Relaxed structures: NbPt6Sn

One point defect at a time was put into NbPt6Sn: Pt-on-Sn antisite; Pt vacancy (next to 4 Nb and 8 Pt). The perfect cell has 32 atoms. Its lattice was held, and the atoms relaxed.

NbPt6Sn (P4/mmm), relaxed in r2SCAN+D3(BJ)-ATM:
{"group": "P4/mmm", "cell": {"a": 3.984, "c": 8.028}, "sites": [["Nb", "1a", 0, 0, 0], ["Pt", "1c", 0.5, 0.5, 0], ["Pt", "1d", 0.5, 0.5, 0.5], ["Pt", "4i", 0, 0.5, 0.2387], ["Sn", "1b", 0, 0, 0.5]]}

A neutral Pt-on-Sn antisite in NbPt6Sn (P4/mmm), 32-atom cell, relaxed in r2SCAN:
{"group": "I4/mmm", "cell": {"a": 7.984, "c": 16.105}, "sites": [["Nb", "4d", 0, 0.5, 0.25], ["Nb", "4e", 0, 0, 0.2479], ["Pt", "2a", 0, 0, 0], ["Pt", "8f", 0.25, 0.25, 0.25], ["Pt", "8h", 0.2499, 0.2499, 0.5], ["Pt", "16n", 0, 0.2492, 0.3695], ["Pt", "16n", 0, 0.2496, 0.1305], ["Sn", "2b", 0, 0, 0.5], ["Sn", "4c", 0, 0.5, 0]]}

A neutral Pt-on-Sn antisite in NbPt6Sn (P4/mmm), 32-atom cell, relaxed in PBEsol:
{"group": "I4/mmm", "cell": {"a": 7.942, "c": 16.021}, "sites": [["Nb", "4d", 0, 0.5, 0.25], ["Nb", "4e", 0, 0, 0.2481], ["Pt", "2a", 0, 0, 0], ["Pt", "8f", 0.25, 0.25, 0.25], ["Pt", "8h", 0.2494, 0.2494, 0], ["Pt", "16n", 0, 0.2492, 0.3697], ["Pt", "16n", 0, 0.2493, 0.1303], ["Sn", "2b", 0, 0, 0.5], ["Sn", "4c", 0, 0.5, 0]]}

A neutral Pt-on-Sn antisite in NbPt6Sn (P4/mmm), 32-atom cell, relaxed in r2SCAN+D3(BJ)-ATM:
{"group": "I4/mmm", "cell": {"a": 7.968, "c": 16.057}, "sites": [["Nb", "4d", 0, 0.5, 0.25], ["Nb", "4e", 0, 0, 0.248], ["Pt", "2a", 0, 0, 0], ["Pt", "8f", 0.25, 0.25, 0.25], ["Pt", "8h", 0.2499, 0.2499, 0], ["Pt", "16n", 0, 0.2492, 0.3697], ["Pt", "16n", 0, 0.2497, 0.1304], ["Sn", "2b", 0, 0, 0.5], ["Sn", "4c", 0, 0.5, 0]]}

A neutral Pt vacancy (next to 4 Nb and 8 Pt) in NbPt6Sn (P4/mmm), 32-atom cell, relaxed in r2SCAN:
{"group": "I4/mmm", "cell": {"a": 7.984, "c": 16.105}, "sites": [["Nb", "8h", 0.2448, 0.2448, 0], ["Pt", "2b", 0, 0, 0.5], ["Pt", "4c", 0, 0.5, 0], ["Pt", "4d", 0, 0.5, 0.25], ["Pt", "4e", 0, 0, 0.2485], ["Pt", "16n", 0, 0.2447, 0.115], ["Pt", "16n", 0, 0.251, 0.3805], ["Sn", "8f", 0.25, 0.25, 0.25]]}

A neutral Pt vacancy (next to 4 Nb and 8 Pt) in NbPt6Sn (P4/mmm), 32-atom cell, relaxed in PBEsol:
{"group": "I4/mmm", "cell": {"a": 7.942, "c": 16.021}, "sites": [["Nb", "8h", 0.245, 0.245, 0.5], ["Pt", "2a", 0, 0, 0], ["Pt", "4c", 0, 0.5, 0], ["Pt", "4d", 0, 0.5, 0.25], ["Pt", "4e", 0, 0, 0.2513], ["Pt", "16n", 0, 0.2449, 0.3845], ["Pt", "16n", 0, 0.251, 0.1196], ["Sn", "8f", 0.25, 0.25, 0.25]]}

A neutral Pt vacancy (next to 4 Nb and 8 Pt) in NbPt6Sn (P4/mmm), 32-atom cell, relaxed in r2SCAN+D3(BJ)-ATM:
{"group": "I4/mmm", "cell": {"a": 7.968, "c": 16.057}, "sites": [["Nb", "8h", 0.2447, 0.2447, 0.5], ["Pt", "2a", 0, 0, 0], ["Pt", "4c", 0, 0.5, 0], ["Pt", "4d", 0, 0.5, 0.25], ["Pt", "4e", 0, 0, 0.2514], ["Pt", "16n", 0, 0.2446, 0.3848], ["Pt", "16n", 0, 0.2511, 0.1197], ["Sn", "8f", 0.25, 0.25, 0.25]]}
